Relaxed structures: FeIn2Se4

In FeIn2Se4, one Fe atom in 5 was replaced by Li, Zn or Ag. All runs used one cell of 35 atoms, in which the atoms and the lattice relaxed.

Li substituting for Fe in FeIn2Se4 (I-42m), 1 in 5, spin-polarized, relaxed in r2SCAN:
{"group": "I-4", "cell": {"a": 12.967, "c": 11.6}, "sites": [["Fe", "8g", 0.1022, 0.3016, 0.4992], ["In", "2c", 0, 0.5, 0.25], ["In", "2d", 0, 0.5, 0.75], ["In", "8g", 0.0961, 0.7998, 0.7504], ["In", "8g", 0.1028, 0.8039, 0.2509], ["Li", "2a", 0, 0, 0], ["Se", "8g", 0.0473, 0.6526, 0.1133], ["Se", "8g", 0.0504, 0.1494, 0.3894], ["Se", "8g", 0.0508, 0.6485, 0.6086], ["Se", "8g", 0.0533, 0.1598, 0.8872], ["Se", "8g", 0.246, 0.2491, 0.1101]]}

Li substituting for Fe in FeIn2Se4 (I-42m), 1 in 5, spin-polarized, relaxed in PBEsol:
{"group": "I-4", "cell": {"a": 12.862, "c": 11.271}, "sites": [["Fe", "8g", 0.1018, 0.3011, 0.4985], ["In", "2c", 0, 0.5, 0.25], ["In", "2d", 0, 0.5, 0.75], ["In", "8g", 0.0962, 0.7992, 0.7512], ["In", "8g", 0.1031, 0.8043, 0.2501], ["Li", "2a", 0, 0, 0], ["Se", "8g", 0.0461, 0.6531, 0.1074], ["Se", "8g", 0.05, 0.1477, 0.394], ["Se", "8g", 0.052, 0.6485, 0.6028], ["Se", "8g", 0.0545, 0.1645, 0.8936], ["Se", "8g", 0.2451, 0.2501, 0.1043]]}

Zn substituting for Fe in FeIn2Se4 (I-42m), 1 in 5, spin-polarized, relaxed in r2SCAN:
{"group": "I-4", "cell": {"a": 12.986, "c": 11.554}, "sites": [["Fe", "8g", 0.0998, 0.2991, 0.4996], ["In", "2c", 0, 0.5, 0.25], ["In", "2d", 0, 0.5, 0.75], ["In", "8g", 0.0995, 0.8004, 0.7516], ["In", "8g", 0.1, 0.801, 0.2484], ["Se", "8g", 0.0477, 0.6506, 0.1106], ["Se", "8g", 0.0488, 0.1464, 0.3879], ["Se", "8g", 0.0517, 0.1557, 0.8917], ["Se", "8g", 0.0523, 0.6499, 0.6115], ["Se", "8g", 0.2479, 0.2517, 0.1114], ["Zn", "2a", 0, 0, 0]]}

Zn substituting for Fe in FeIn2Se4 (I-42m), 1 in 5, spin-polarized, relaxed in PBEsol:
{"group": "I-4", "cell": {"a": 12.893, "c": 11.238}, "sites": [["Fe", "8g", 0.1, 0.2996, 0.4995], ["In", "2c", 0, 0.5, 0.25], ["In", "2d", 0, 0.5, 0.75], ["In", "8g", 0.0997, 0.8, 0.7505], ["In", "8g", 0.1002, 0.801, 0.2493], ["Se", "8g", 0.047, 0.6512, 0.105], ["Se", "8g", 0.0488, 0.1462, 0.3946], ["Se", "8g", 0.0526, 0.1588, 0.8953], ["Se", "8g", 0.053, 0.6493, 0.6047], ["Se", "8g", 0.247, 0.2515, 0.1052], ["Zn", "2a", 0, 0, 0]]}

Ag substituting for Fe in FeIn2Se4 (I-42m), 1 in 5, spin-polarized, relaxed in r2SCAN:
{"group": "I-4", "cell": {"a": 12.971, "c": 11.636}, "sites": [["Ag", "2a", 0, 0, 0], ["Fe", "8g", 0.103, 0.3022, 0.4986], ["In", "2c", 0, 0.5, 0.25], ["In", "2d", 0, 0.5, 0.75], ["In", "8g", 0.0962, 0.799, 0.7492], ["In", "8g", 0.1033, 0.8031, 0.2531], ["Se", "8g", 0.0472, 0.6531, 0.1145], ["Se", "8g", 0.0499, 0.6478, 0.6076], ["Se", "8g", 0.0507, 0.1495, 0.3896], ["Se", "8g", 0.056, 0.1665, 0.8842], ["Se", "8g", 0.2449, 0.2478, 0.109]]}

Ag substituting for Fe in FeIn2Se4 (I-42m), 1 in 5, spin-polarized, relaxed in PBEsol:
{"group": "I-4", "cell": {"a": 12.855, "c": 11.314}, "sites": [["Ag", "2a", 0, 0, 0], ["Fe", "8g", 0.1023, 0.3015, 0.4976], ["In", "2c", 0, 0.5, 0.25], ["In", "2d", 0, 0.5, 0.75], ["In", "8g", 0.0963, 0.7986, 0.7504], ["In", "8g", 0.1035, 0.8036, 0.2518], ["Se", "8g", 0.0457, 0.6536, 0.1083], ["Se", "8g", 0.0502, 0.1475, 0.3939], ["Se", "8g", 0.0513, 0.6479, 0.6021], ["Se", "8g", 0.0567, 0.1699, 0.8913], ["Se", "8g", 0.2444, 0.2491, 0.1033]]}
